Relaxed structures: Mg3ZnO4

Hydrostatic pressure was applied to Mg3ZnO4. The atoms and the lattice relaxed at each pressure.

Mg3ZnO4 (C2/m), relaxed in r2SCAN (VASP):
{"group": "C2/m", "cell": {"a": 9.883, "b": 2.983, "c": 5.162, "beta": 100.08}, "sites": [["Mg", "2d", 0, 0.5, 0.5], ["Mg", "4i", 0.2479, 0.5, 0.2489], ["O", "4i", 0.1258, 0, 0.3795], ["O", "4i", 0.1284, 0.5, 0.8717], ["Zn", "2a", 0, 0, 0]]}

Mg3ZnO4 (C2/m), at 1.5 GPa, relaxed in r2SCAN (VASP):
{"group": "C2/m", "cell": {"a": 9.856, "b": 2.975, "c": 5.148, "beta": 100.08}, "sites": [["Mg", "2d", 0, 0.5, 0.5], ["Mg", "4i", 0.2479, 0.5, 0.2489], ["O", "4i", 0.1259, 0, 0.3796], ["O", "4i", 0.1285, 0.5, 0.8717], ["Zn", "2a", 0, 0, 0]]}

Mg3ZnO4 (C2/m), at 1.5 GPa, relaxed in PBEsol (VASP):
{"group": "C2/m", "cell": {"a": 9.875, "b": 2.983, "c": 5.159, "beta": 100.06}, "sites": [["Mg", "2d", 0, 0.5, 0.5], ["Mg", "4i", 0.2476, 0.5, 0.2485], ["O", "4i", 0.1259, 0, 0.3795], ["O", "4i", 0.1282, 0.5, 0.8719], ["Zn", "2a", 0, 0, 0]]}

Mg3ZnO4 (C2/m), at 3 GPa, relaxed in r2SCAN (VASP):
{"group": "C2/m", "cell": {"a": 9.829, "b": 2.967, "c": 5.135, "beta": 100.08}, "sites": [["Mg", "2d", 0, 0.5, 0.5], ["Mg", "4i", 0.2479, 0.5, 0.2489], ["O", "4i", 0.1259, 0, 0.3797], ["O", "4i", 0.1285, 0.5, 0.8716], ["Zn", "2a", 0, 0, 0]]}

Mg3ZnO4 (C2/m), at 3 GPa, relaxed in PBEsol (VASP):
{"group": "C2/m", "cell": {"a": 9.846, "b": 2.974, "c": 5.144, "beta": 100.06}, "sites": [["Mg", "2d", 0, 0.5, 0.5], ["Mg", "4i", 0.2476, 0.5, 0.2486], ["O", "4i", 0.1259, 0, 0.3796], ["O", "4i", 0.1282, 0.5, 0.8718], ["Zn", "2a", 0, 0, 0]]}

Mg3ZnO4 (C2/m), at 4.5 GPa, relaxed in r2SCAN (VASP):
{"group": "C2/m", "cell": {"a": 9.803, "b": 2.959, "c": 5.121, "beta": 100.07}, "sites": [["Mg", "2d", 0, 0.5, 0.5], ["Mg", "4i", 0.2479, 0.5, 0.2489], ["O", "4i", 0.1259, 0, 0.3797], ["O", "4i", 0.1285, 0.5, 0.8715], ["Zn", "2a", 0, 0, 0]]}

Mg3ZnO4 (C2/m), at 4.5 GPa, relaxed in PBEsol (VASP):
{"group": "C2/m", "cell": {"a": 9.819, "b": 2.966, "c": 5.13, "beta": 100.06}, "sites": [["Mg", "2d", 0, 0.5, 0.5], ["Mg", "4i", 0.2476, 0.5, 0.2486], ["O", "4i", 0.1259, 0, 0.3796], ["O", "4i", 0.1283, 0.5, 0.8718], ["Zn", "2a", 0, 0, 0]]}

Mg3ZnO4 (C2/m), at 6 GPa, relaxed in r2SCAN (VASP):
{"group": "C2/m", "cell": {"a": 9.778, "b": 2.952, "c": 5.108, "beta": 100.07}, "sites": [["Mg", "2d", 0, 0.5, 0.5], ["Mg", "4i", 0.2479, 0.5, 0.249], ["O", "4i", 0.1259, 0, 0.3798], ["O", "4i", 0.1286, 0.5, 0.8715], ["Zn", "2a", 0, 0, 0]]}

Mg3ZnO4 (C2/m), at 6 GPa, relaxed in PBEsol (VASP):
{"group": "C2/m", "cell": {"a": 9.793, "b": 2.958, "c": 5.117, "beta": 100.06}, "sites": [["Mg", "2d", 0, 0.5, 0.5], ["Mg", "4i", 0.2476, 0.5, 0.2486], ["O", "4i", 0.1259, 0, 0.3797], ["O", "4i", 0.1283, 0.5, 0.8717], ["Zn", "2a", 0, 0, 0]]}
